Relaxed structures: DyRu3B2

In DyRu3B2, one B atom in 12 was replaced by C or Se. All runs used one cell of 36 atoms, in which the atoms and the lattice relaxed.

DyRu3B2 (P6/mmm), spin-polarized, relaxed in PBEsol:
{"group": "P6/mmm", "cell": {"a": 5.446, "c": 2.981}, "sites": [["B", "2c", "1/3", "2/3", 0], ["Dy", "1a", 0, 0, 0], ["Ru", "3g", 0, 0.5, 0.5]]}

DyRu3B2 (P6/mmm), spin-polarized, relaxed in r2SCAN:
{"group": "P6/mmm", "cell": {"a": 5.476, "c": 3.011}, "sites": [["B", "2c", "1/3", "2/3", 0], ["Dy", "1a", 0, 0, 0], ["Ru", "3g", 0, 0.5, 0.5]]}

DyRu3B2 (P6/mmm), spin-polarized, relaxed in HSE06:
{"group": "P6/mmm", "cell": {"a": 5.449, "c": 3.019}, "sites": [["B", "2c", "1/3", "2/3", 0], ["Dy", "1a", 0, 0, 0], ["Ru", "3g", 0, 0.5, 0.5]]}

C substituting for B in DyRu3B2 (P6/mmm), 1 in 12, spin-polarized, relaxed in PBEsol:
{"group": "R32", "cell": {"a": 9.438, "c": 17.814}, "sites": [["B", "3a", 0, 0, 0], ["B", "6c", 0, 0, 0.1664], ["B", "6c", 0, 0, 0.3343], ["B", "9d", 0, 0.335, 0], ["B", "9e", 0, 0.3375, 0.5], ["C", "3b", 0, 0, 0.5], ["Dy", "9d", 0, 0.6631, 0], ["Dy", "9e", 0, 0.6569, 0.5], ["Ru", "18f", 0.0007, 0.1655, 0.4199], ["Ru", "18f", 0.0021, 0.1682, 0.0825], ["Ru", "18f", 0.0025, 0.1676, 0.2509]]}

C substituting for B in DyRu3B2 (P6/mmm), 1 in 12, spin-polarized, relaxed in r2SCAN:
{"group": "R32", "cell": {"a": 9.489, "c": 17.988}, "sites": [["B", "3a", 0, 0, 0], ["B", "6c", 0, 0, 0.1664], ["B", "6c", 0, 0, 0.3341], ["B", "9d", 0, 0.3349, 0], ["B", "9e", 0, 0.3373, 0.5], ["C", "3b", 0, 0, 0.5], ["Dy", "9d", 0, 0.661, 0], ["Dy", "9e", 0, 0.6544, 0.5], ["Ru", "18f", 0.0005, 0.1654, 0.58], ["Ru", "18f", 0.0019, 0.1674, 0.2509], ["Ru", "18f", 0.0028, 0.1686, 0.0823]]}
